Relaxed structures: HfSn3S7Se

In HfSn3S7Se, one Sn atom in 6 (site 3 of 3) was replaced by Al or In. All runs used one cell of 24 atoms, in which the atoms and the lattice relaxed.

Al substituting for Sn (site 3 of 3) in HfSn3S7Se (Pm), 1 in 6, relaxed in PBE+D3(BJ) (VASP):
24
Lattice="0 -7.2104 0 6.3508 -3.6052 -0.0192 -0.0371 3.6052 11.574" pbc="T T T"
S 4.232 -7.206 1.458
S 1.072 -5.408 1.469
S 4.232 -3.61 1.458
S 1.065 -1.803 1.479
Se 5.378 -1.803 4.14
Se 5.258 -5.408 4.232
S 2.096 -3.702 4.42
S 2.096 0.096 4.42
Sn 3.188 -1.803 5.726
Al 3.119 -5.408 5.803
Hf 0.025 -3.598 5.922
Hf 0.025 -0.007 5.922
S 4.158 -7.128 7.165
S 4.158 -3.687 7.165
S 1.059 -5.408 7.286
S 1.01 -1.803 7.333
S 5.244 -5.408 10.058
S 2.067 -3.609 10.063
S 5.248 -1.803 10.05
S 2.067 0.004 10.063
Sn 3.133 -5.408 11.549
Sn 6.31 -3.603 11.544
Sn 3.138 -1.803 11.533
Sn 6.31 -0.002 11.544

In substituting for Sn (site 3 of 3) in HfSn3S7Se (Pm), 1 in 6, relaxed in PBE+D3(BJ) (VASP):
24
Lattice="0 -7.295 0 6.3923 -3.6475 -0.0462 -0.0864 3.6475 11.6676" pbc="T T T"
S 4.261 -7.295 1.43
S 4.261 -3.647 1.43
S 1.078 -5.471 1.454
S 1.076 -1.824 1.453
Se 5.424 -5.471 4.186
Se 5.412 -1.824 4.179
S 1.994 -3.614 4.386
S 1.994 -0.034 4.386
Sn 3.2 -1.824 5.731
In 3.169 -5.471 5.77
Hf 0 -3.645 6.018
Hf 0 -0.002 6.018
S 4.204 -7.336 7.259
S 4.204 -3.606 7.259
S 0.942 -5.471 7.399
S 0.971 -1.824 7.394
S 5.222 -5.471 10.134
S 5.225 -1.824 10.136
S 2.025 -3.646 10.157
S 2.025 -0.001 10.157
Sn 3.102 -5.471 11.621
Sn 6.3 -3.646 11.607
Sn 3.106 -1.824 11.62
Sn 6.3 -0.002 11.607
